Relaxed structures: Ba3TaTi2O9

Biaxial strain was applied to Ba3TaTi2O9 in the (001) plane. Positive strain is tensile. The atoms and the rest of the lattice relaxed, so that the only stress is the imposed one.

Ba3TaTi2O9 (P4/mmm), relaxed in r2SCAN (VASP):
{"group": "P4/mmm", "cell": {"a": 4.034, "c": 12.16}, "sites": [["Ba", "1d", 0.5, 0.5, 0.5], ["Ba", "2h", 0.5, 0.5, 0.1782], ["O", "1b", 0, 0, 0.5], ["O", "2f", 0, 0.5, 0], ["O", "2g", 0, 0, 0.1637], ["O", "4i", 0, 0.5, 0.3338], ["Ta", "1a", 0, 0, 0], ["Ti", "2g", 0, 0, 0.3388]]}

Ba3TaTi2O9 (P4/mmm), relaxed in PBEsol (VASP):
{"group": "P4/mmm", "cell": {"a": 4.011, "c": 12.063}, "sites": [["Ba", "1d", 0.5, 0.5, 0.5], ["Ba", "2h", 0.5, 0.5, 0.1786], ["O", "1b", 0, 0, 0.5], ["O", "2f", 0, 0.5, 0], ["O", "2g", 0, 0, 0.165], ["O", "4i", 0, 0.5, 0.3339], ["Ta", "1a", 0, 0, 0], ["Ti", "2g", 0, 0, 0.3385]]}

Ba3TaTi2O9 (P4/mmm), -2% biaxial strain in the (001) plane, relaxed in r2SCAN (VASP):
{"group": "P4/mmm", "cell": {"a": 3.953, "c": 12.355}, "sites": [["Ba", "1d", 0.5, 0.5, 0.5], ["Ba", "2h", 0.5, 0.5, 0.1784], ["O", "1b", 0, 0, 0.5], ["O", "2f", 0, 0.5, 0], ["O", "2g", 0, 0, 0.1625], ["O", "4i", 0, 0.5, 0.3341], ["Ta", "1a", 0, 0, 0], ["Ti", "2g", 0, 0, 0.3397]]}

Ba3TaTi2O9 (P4/mmm), -2% biaxial strain in the (001) plane, relaxed in PBEsol (VASP):
{"group": "P4/mmm", "cell": {"a": 3.931, "c": 12.239}, "sites": [["Ba", "1d", 0.5, 0.5, 0.5], ["Ba", "2h", 0.5, 0.5, 0.1787], ["O", "1b", 0, 0, 0.5], ["O", "2f", 0, 0.5, 0], ["O", "2g", 0, 0, 0.1641], ["O", "4i", 0, 0.5, 0.334], ["Ta", "1a", 0, 0, 0], ["Ti", "2g", 0, 0, 0.3391]]}

Ba3TaTi2O9 (P4/mmm), -1% biaxial strain in the (001) plane, relaxed in r2SCAN (VASP):
{"group": "P4/mmm", "cell": {"a": 3.994, "c": 12.253}, "sites": [["Ba", "1d", 0.5, 0.5, 0.5], ["Ba", "2h", 0.5, 0.5, 0.1783], ["O", "1b", 0, 0, 0.5], ["O", "2f", 0, 0.5, 0], ["O", "2g", 0, 0, 0.1632], ["O", "4i", 0, 0.5, 0.3339], ["Ta", "1a", 0, 0, 0], ["Ti", "2g", 0, 0, 0.3392]]}

Ba3TaTi2O9 (P4/mmm), -1% biaxial strain in the (001) plane, relaxed in PBEsol (VASP):
{"group": "P4/mmm", "cell": {"a": 3.971, "c": 12.147}, "sites": [["Ba", "1d", 0.5, 0.5, 0.5], ["Ba", "2h", 0.5, 0.5, 0.1786], ["O", "1b", 0, 0, 0.5], ["O", "2f", 0, 0.5, 0], ["O", "2g", 0, 0, 0.1646], ["O", "4i", 0, 0.5, 0.3339], ["Ta", "1a", 0, 0, 0], ["Ti", "2g", 0, 0, 0.3388]]}

Ba3TaTi2O9 (P4/mmm), +1% biaxial strain in the (001) plane, relaxed in r2SCAN (VASP):
{"group": "P4/mmm", "cell": {"a": 4.075, "c": 12.073}, "sites": [["Ba", "1d", 0.5, 0.5, 0.5], ["Ba", "2h", 0.5, 0.5, 0.1782], ["O", "1b", 0, 0, 0.5], ["O", "2f", 0, 0.5, 0], ["O", "2g", 0, 0, 0.1642], ["O", "4i", 0, 0.5, 0.3338], ["Ta", "1a", 0, 0, 0], ["Ti", "2g", 0, 0, 0.3385]]}

Ba3TaTi2O9 (P4/mmm), +1% biaxial strain in the (001) plane, relaxed in PBEsol (VASP):
{"group": "P4/mmm", "cell": {"a": 4.051, "c": 11.984}, "sites": [["Ba", "1d", 0.5, 0.5, 0.5], ["Ba", "2h", 0.5, 0.5, 0.1786], ["O", "1b", 0, 0, 0.5], ["O", "2f", 0, 0.5, 0], ["O", "2g", 0, 0, 0.1654], ["O", "4i", 0, 0.5, 0.3338], ["Ta", "1a", 0, 0, 0], ["Ti", "2g", 0, 0, 0.3382]]}

Ba3TaTi2O9 (P4/mmm), +2% biaxial strain in the (001) plane, relaxed in r2SCAN (VASP):
{"group": "P4/mmm", "cell": {"a": 4.115, "c": 11.995}, "sites": [["Ba", "1d", 0.5, 0.5, 0.5], ["Ba", "2h", 0.5, 0.5, 0.1783], ["O", "1b", 0, 0, 0.5], ["O", "2f", 0, 0.5, 0], ["O", "2g", 0, 0, 0.1646], ["O", "4i", 0, 0.5, 0.3337], ["Ta", "1a", 0, 0, 0], ["Ti", "2g", 0, 0, 0.3383]]}

Ba3TaTi2O9 (P4/mmm), +2% biaxial strain in the (001) plane, relaxed in PBEsol (VASP):
{"group": "P4/mmm", "cell": {"a": 4.091, "c": 11.912}, "sites": [["Ba", "1d", 0.5, 0.5, 0.5], ["Ba", "2h", 0.5, 0.5, 0.1787], ["O", "1b", 0, 0, 0.5], ["O", "2f", 0, 0.5, 0], ["O", "2g", 0, 0, 0.1657], ["O", "4i", 0, 0.5, 0.3337], ["Ta", "1a", 0, 0, 0], ["Ti", "2g", 0, 0, 0.3381]]}

Ba3TaTi2O9 (P4/mmm), +2% biaxial strain in the (001) plane, other dimensions held, relaxed in r2SCAN (VASP):
{"group": "P4/mmm", "cell": {"a": 4.115, "c": 12.159}, "sites": [["Ba", "1d", 0.5, 0.5, 0.5], ["Ba", "2h", 0.5, 0.5, 0.1785], ["O", "1b", 0, 0, 0.5], ["O", "2f", 0, 0.5, 0], ["O", "2g", 0, 0, 0.1634], ["O", "4i", 0, 0.5, 0.3339], ["Ta", "1a", 0, 0, 0], ["Ti", "2g", 0, 0, 0.3389]]}

Ba3TaTi2O9 (P4/mmm), +2% biaxial strain in the (001) plane, other dimensions held, relaxed in PBEsol (VASP):
{"group": "P4/mmm", "cell": {"a": 4.091, "c": 12.062}, "sites": [["Ba", "1d", 0.5, 0.5, 0.5], ["Ba", "2h", 0.5, 0.5, 0.1789], ["O", "1b", 0, 0, 0.5], ["O", "2f", 0, 0.5, 0], ["O", "2g", 0, 0, 0.1647], ["O", "4i", 0, 0.5, 0.3339], ["Ta", "1a", 0, 0, 0], ["Ti", "2g", 0, 0, 0.3385]]}
